Relaxed structures: MnCl2

The crystal structure of MnCl2 was changed from R-3m to octahedral (1T) or fluorite. The composition was held, and the atoms and the lattice relaxed within each structure's symmetry.

MnCl2 (P-3m1), spin-polarized, not the ground state, relaxed in rev-vdW-DF2 (VASP):
{"group": "P-3m1", "cell": {"a": 3.66, "c": 5.773}, "sites": [["Cl", "2d", "1/3", "2/3", 0.2411], ["Mn", "1a", 0, 0, 0]]}

MnCl2 (Fm-3m), spin-polarized, not the ground state, unstable to distortion according to a learned potential, relaxed in rev-vdW-DF2 (VASP):
{"group": "Fm-3m", "cell": {"a": 6.297}, "sites": [["Cl", "8c", 0.25, 0.25, 0.25], ["Mn", "4a", 0, 0, 0]]}
